LiNbP3O10H (C2)

LiNbP3O10H was modelled from LiVP3O10H (C2) by replacing V by Nb.

We optimised the atoms and lattice with plane-wave PBEsol, keeping the symmetry. For comparison we relaxed it with the machine-learned potential MACE-MPA-0.

Computing times, on virtual CPUs of a shared Intel Xeon (Granite Rapids) server
Method | k-points | One run
PBEsol | 5×5×5 | 2.7 min on 1 CPU
r2SCAN | 5×5×5 | 1.8 min on 1 CPU
HSEsol | 3×3×3 | 19 min on 1 CPU
MACE-MPA-0 | n/a | under 1 s on 1 CPU
One run is the wall time to compute the 16-atom cell from scratch, at fixed geometry with those k-points, plus any analysis of its bands, orbitals and charges, which differs between methods.

The density of states is a broadened average over interpolated bands, and can be 20% or more from the value at the Fermi level itself. The orbitals' densities at the program's own Fermi level add up to more than the PBEsol density of states. Two such values in three are over 10% too low, and some by half. The formation energy's elemental references include orthorhombic P.

Formation energy (eV/atom): PBEsol gives −2.032
Volume per atom (Å³): PBEsol gives 16.31, MACE-MPA-0 gives 16.84
Density of states within 0.4 eV of E_F (states/eV per atom): PBEsol gives 0.44

It has no band gap in PBEsol, and the states at the Fermi level are mainly Nb d.

At 0 K, MACE-MPA-0 finds it unstable, with imaginary vibration at the zone centre (down to 248i cm⁻¹).

data_LiNbP3O10H
_symmetry_space_group_name_H-M 'C2'
_symmetry_Int_Tables_number 5
_cell_length_a 9.436
_cell_length_b 9.342
_cell_length_c 6.433
_cell_angle_alpha 90
_cell_angle_beta 113.02
_cell_angle_gamma 90
loop_
_atom_site_label
_atom_site_fract_x
_atom_site_fract_y
_atom_site_fract_z
H1 0 0.7521 0
Li1 0 0.7688 0.5
O1 0.1672 0.5078 0.0428
O2 0.1633 0.1931 0.0322
O3 0.0529 0.3735 0.3459
O4 0.3639 0.069 0.3621
O5 0.4515 0.2451 0.1509
P1 0.3218 0.1309 0.1018
P2 0 0.4577 0.5
Nb1 0 0.3497 0